Relaxed structures: CsInCl4

Hydrostatic pressure was applied to CsInCl4. The atoms and the lattice relaxed at each pressure.

CsInCl4 (P42/nmc), at 2 GPa, relaxed in PBEsol (VASP):
{"group": "P4_2/nmc", "origin": 2, "cell": {"a": 6.843, "c": 8.275}, "sites": [["Cl", "8g", 0.0289, 0.25, 0.0848], ["Cs", "2a", 0.25, 0.75, 0.25], ["In", "2b", 0.25, 0.75, 0.75]]}

CsInCl4 (P42/nmc), at 4 GPa, relaxed in PBEsol (VASP):
{"group": "P4_2/nmc", "origin": 2, "cell": {"a": 6.694, "c": 7.989}, "sites": [["Cl", "8g", 0.0343, 0.25, 0.0813], ["Cs", "2a", 0.25, 0.75, 0.25], ["In", "2b", 0.25, 0.75, 0.75]]}

CsInCl4 (P42/nmc), at 8 GPa, relaxed in PBEsol (VASP):
{"group": "P4_2/nmc", "origin": 2, "cell": {"a": 6.523, "c": 7.601}, "sites": [["Cl", "8g", 0.0408, 0.25, 0.0772], ["Cs", "2a", 0.25, 0.75, 0.25], ["In", "2b", 0.25, 0.75, 0.75]]}
